Computed properties of W2Rh9Zn (P4/mmm)

The starting structure is a calculated one from the Alexandria database (agm005869699).

r2SCAN: meta-GGA DFT (our DFT code), gave the structure
PBEsol: plane-wave DFT (our DFT code), relaxed for itself
PET-OMAD-S: machine-learned potential, relaxed for itself
HSE06: hybrid DFT (our DFT code), relaxed for itself

Computing times, on virtual CPUs of a shared AMD EPYC server
Method | k-points | One run
r2SCAN (our DFT code) | 9×9×3 | 56 s on 1 CPU
r2SCAN (VASP) | 9×9×3 | not given
PBEsol (our DFT code) | 9×9×3 | 30 s on 1 CPU
r2SCAN-L (VASP) | 9×9×3 | not given
r2SCAN+SOC (our DFT code) | 9×9×3 | 63 s on 2 CPUs
HSE06 (our DFT code) | 9×9×3 | 45 s on 8 CPUs
PET-OMAD-S | n/a | under 1 s on 1 CPU
One run is the wall time to compute the 12-atom cell from scratch, at fixed geometry with those k-points, plus any analysis of its bands, orbitals and charges, which differs between methods.

HSE06 tends to make a metal's bands too wide and its moments too large, so a GGA is often nearer to measurement. The density of states is a broadened average over interpolated bands, and can be 20% or more from the value at the Fermi level itself. The k-mesh alone can make changes of about 3% in the density of states, so its trend here is hardly resolved.

Method | Formation energy (eV/atom) | Bulk modulus (GPa) | Density of states within 0.4 eV of E_F (states/eV per atom) | Shear modulus (GPa)
r2SCAN | −0.262 | n/a | 0.72 | n/a
PBEsol | −0.260 | 280 | 0.77 | 150
PET-OMAD-S | −0.273 | 264 | n/a | 144
HSE06 | −0.353 | n/a | 0.48 | n/a

At 0 K, PBEsol finds no imaginary vibration at the zone centre.

The crystal is tetragonal, P4/mmm (No. 123), with a = 3.827 Å, c = 11.451 Å. Its sites are Zn 1a (0, 0, 0); Rh 1c (1/2, 1/2, 0), 2e (0, 1/2, 1/2), 2h (1/2, 1/2, 0.3358), 4i (0, 1/2, 0.1706); W 2g (0, 0, 0.3260).